Relaxed structures: Cd6SnSb

The amount of Pb in Cd6SnSb was varied, by putting it in place of one Cd atom (next to 8 Cd and 2 Sb) in cells of 32, 16 and 8 atoms. In each cell the atoms and the lattice relaxed.

Cd6SnSb (P4/mmm), relaxed in PBE+D3(BJ) (GPAW):
{"group": "P4/mmm", "cell": {"a": 5.539, "c": 6.132}, "sites": [["Cd", "1a", 0, 0, 0], ["Cd", "1d", 0.5, 0.5, 0.5], ["Cd", "4i", 0, 0.5, 0.2513], ["Sb", "1c", 0.5, 0.5, 0], ["Sn", "1b", 0, 0, 0.5]]}

Cd6SnSb (P4/mmm), relaxed in rSCAN (VASP):
{"group": "P4/mmm", "cell": {"a": 5.629, "c": 6.14}, "sites": [["Cd", "1a", 0, 0, 0], ["Cd", "1d", 0.5, 0.5, 0.5], ["Cd", "4i", 0, 0.5, 0.2521], ["Sb", "1c", 0.5, 0.5, 0], ["Sn", "1b", 0, 0, 0.5]]}

Cd6SnSb (P4/mmm), relaxed in PBE (SIESTA):
{"group": "P4/mmm", "cell": {"a": 5.631, "c": 6.292}, "sites": [["Cd", "1a", 0, 0, 0], ["Cd", "1d", 0.5, 0.5, 0.5], ["Cd", "4i", 0, 0.5, 0.2514], ["Sb", "1c", 0.5, 0.5, 0], ["Sn", "1b", 0, 0, 0.5]]}

Pb substituting for Cd (next to 8 Cd and 2 Sb) in Cd6SnSb (P4/mmm), 4.17% Pb, relaxed in r2SCAN (VASP):
{"group": "I4/mmm", "cell": {"a": 11.55, "c": 11.865}, "sites": [["Cd", "2b", 0, 0, 0.5], ["Cd", "4c", 0, 0.5, 0], ["Cd", "8f", 0.25, 0.25, 0.25], ["Cd", "16n", 0, 0.2501, 0.3767], ["Cd", "16n", 0, 0.2564, 0.128], ["Pb", "2a", 0, 0, 0], ["Sb", "4d", 0, 0.5, 0.25], ["Sb", "4e", 0, 0, 0.2628], ["Sn", "8h", 0.2453, 0.2453, 0]]}

Pb substituting for Cd (next to 8 Cd and 2 Sb) in Cd6SnSb (P4/mmm), 4.17% Pb, relaxed in PBEsol (VASP):
{"group": "I4/mmm", "cell": {"a": 11.304, "c": 11.872}, "sites": [["Cd", "2b", 0, 0, 0.5], ["Cd", "4c", 0, 0.5, 0], ["Cd", "8f", 0.25, 0.25, 0.25], ["Cd", "16n", 0, 0.2503, 0.3768], ["Cd", "16n", 0, 0.2556, 0.1281], ["Pb", "2a", 0, 0, 0], ["Sb", "4d", 0, 0.5, 0.25], ["Sb", "4e", 0, 0, 0.2617], ["Sn", "8h", 0.2463, 0.2463, 0]]}

Pb substituting for Cd (next to 8 Cd and 2 Sb) in Cd6SnSb (P4/mmm), 4.17% Pb, relaxed in PBE (SIESTA):
{"group": "I4/mmm", "cell": {"a": 11.48, "c": 12.282}, "sites": [["Cd", "2b", 0, 0, 0.5], ["Cd", "4c", 0, 0.5, 0], ["Cd", "8f", 0.25, 0.25, 0.25], ["Cd", "16n", 0, 0.2508, 0.3771], ["Cd", "16n", 0, 0.2554, 0.1287], ["Pb", "2a", 0, 0, 0], ["Sb", "4d", 0, 0.5, 0.25], ["Sb", "4e", 0, 0, 0.2618], ["Sn", "8h", 0.2461, 0.2461, 0]]}

Pb substituting for Cd (next to 8 Cd and 2 Sb) in Cd6SnSb (P4/mmm), 8.33% Pb, relaxed in r2SCAN (VASP):
{"group": "I4/mmm", "cell": {"a": 8.188, "c": 11.99}, "sites": [["Cd", "2b", 0, 0, 0.5], ["Cd", "4d", 0, 0.5, 0.25], ["Cd", "16m", 0.2468, 0.2468, 0.3742], ["Pb", "2a", 0, 0, 0], ["Sb", "4e", 0, 0, 0.2624], ["Sn", "4c", 0, 0.5, 0]]}

Pb substituting for Cd (next to 8 Cd and 2 Sb) in Cd6SnSb (P4/mmm), 8.33% Pb, relaxed in PBEsol (VASP):
{"group": "I4/mmm", "cell": {"a": 7.865, "c": 12.414}, "sites": [["Cd", "2b", 0, 0, 0.5], ["Cd", "4d", 0, 0.5, 0.25], ["Cd", "16m", 0.2457, 0.2457, 0.3737], ["Pb", "2a", 0, 0, 0], ["Sb", "4e", 0, 0, 0.2596], ["Sn", "4c", 0, 0.5, 0]]}

Pb substituting for Cd (next to 8 Cd and 2 Sb) in Cd6SnSb (P4/mmm), 8.33% Pb, relaxed in PBE (SIESTA) (doubtful: it relaxed to a cell whose proportions differ from the given one's by over 8%):
{"group": "I4/mmm", "cell": {"a": 7.995, "c": 12.796}, "sites": [["Cd", "2b", 0, 0, 0.5], ["Cd", "4d", 0, 0.5, 0.25], ["Cd", "16m", 0.2438, 0.2438, 0.3735], ["Pb", "2a", 0, 0, 0], ["Sb", "4e", 0, 0, 0.2568], ["Sn", "4c", 0, 0.5, 0]]}

Pb substituting for Cd (next to 8 Cd and 2 Sb) in Cd6SnSb (P4/mmm), 16.7% Pb, relaxed in r2SCAN (VASP) (doubtful):
8
Lattice="0 0 5.515 -5.515 0 0 0 -6.6677 0" pbc="T T T"
Cd -2.757 -5.075 1.379
Pb 0 -3.334 1.379
Cd -2.757 -1.592 1.379
Sb 0 0 1.379
Cd 0 -5.075 4.136
Sn -2.757 -3.334 4.136
Cd 0 -1.592 4.136
Cd -2.757 0 4.136

Pb substituting for Cd (next to 8 Cd and 2 Sb) in Cd6SnSb (P4/mmm), 16.7% Pb, relaxed in PBEsol (VASP):
8
Lattice="0 0 5.407 -5.407 0 0 0 -6.675 0" pbc="T T T"
Cd -2.704 -5.097 1.352
Pb 0 -3.337 1.352
Cd -2.704 -1.578 1.352
Sb 0 0 1.352
Cd 0 -5.097 4.055
Sn -2.704 -3.337 4.055
Cd 0 -1.578 4.055
Cd -2.704 0 4.055

Pb substituting for Cd (next to 8 Cd and 2 Sb) in Cd6SnSb (P4/mmm), 16.7% Pb, relaxed in PBE+D3(BJ) (GPAW):
8
Lattice="0 0 5.4175 -5.4175 0 0 0 -6.6874 0" pbc="T T T"
Cd -2.709 -5.101 1.354
Pb 0 -3.344 1.354
Cd -2.709 -1.586 1.354
Sb 0 0 1.354
Cd 0 -5.101 4.063
Sn -2.709 -3.344 4.063
Cd 0 -1.586 4.063
Cd -2.709 0 4.063

Pb substituting for Cd (next to 8 Cd and 2 Sb) in Cd6SnSb (P4/mmm), 16.7% Pb, relaxed in rSCAN (VASP):
8
Lattice="0 0 5.4951 -5.4951 0 0 0 -6.6993 0" pbc="T T T"
Cd -2.748 -5.104 1.374
Pb 0 -3.35 1.374
Cd -2.748 -1.596 1.374
Sb 0 0 1.374
Cd 0 -5.104 4.121
Sn -2.748 -3.35 4.121
Cd 0 -1.596 4.121
Cd -2.748 0 4.121

Pb substituting for Cd (next to 8 Cd and 2 Sb) in Cd6SnSb (P4/mmm), 16.7% Pb, relaxed in PBE (SIESTA):
8
Lattice="0 0 5.5257 -5.5257 0 0 0 -6.8208 0" pbc="T T T"
Cd -2.763 -5.208 1.381
Pb 0 -3.41 1.381
Cd -2.763 -1.613 1.381
Sb 0 0 1.381
Cd 0 -5.208 4.144
Sn -2.763 -3.41 4.144
Cd 0 -1.613 4.144
Cd -2.763 0 4.144
